HgCu7S6Te2 (P3m1)

HgCu7S6Te2 was modelled from HgZn7S6Te2 (P3m1; itself made from ZnS by substitution) by replacing Zn by Cu.

Method
Structure relaxed by PBEsol in the program VASP. Relaxed separately: the machine-learned potential SevenNet-0.

Computing times, on virtual CPUs of a shared server
Method | k-points | One run
PBEsol (VASP) | 10×10×1 | 4.8 min on 2 CPUs
SevenNet-0 | n/a | under 1 s on 1 CPU
One run is the wall time to compute the 16-atom cell from scratch, at fixed geometry with those k-points, plus any analysis of its bands, orbitals and charges, which differs between methods.

The density of states is a broadened average over interpolated bands, and can be 20% or more from the value at the Fermi level itself. The formation energy's elemental references include the S8 molecule.

Structure
The crystal is trigonal (P3m1). Its primitive cell in POSCAR format:
HgCu7S6Te2
1.0
3.6979 0 0
-1.849 3.2025 0
0 0 26.1054
S Cu Te Hg
6 7 2 1
Direct
0 0 0.3498
0 0 0.0906
0.6667 0.3333 0.9446
0.3333 0.6667 0.7208
0 0 0.8325
0 0 0.6073
0.6667 0.3333 0.3733
0.3333 0.6667 0.1153
0 0 0.2661
0.6667 0.3333 0.8601
0.3333 0.6667 0.6344
0 0 0.7474
0 0 0.5243
0.6667 0.3333 0.4724
0.3333 0.6667 0.214
0 0 0.997

Properties
Formation energy (eV/atom): PBEsol gives −0.127, SevenNet-0 gives −0.122
Volume per atom (Å³): PBEsol gives 19.32, SevenNet-0 gives 20.30
Bulk modulus (GPa): SevenNet-0 gives 72
Density of states within 0.4 eV of E_F (states/eV per atom): PBEsol gives 0.68

It has no band gap in PBEsol, and the states at the Fermi level are mainly Cu d and S p.

Stability
At 0 K, SevenNet-0 finds it unstable, with imaginary vibration in a supercell of 64 atoms (down to 27i cm⁻¹).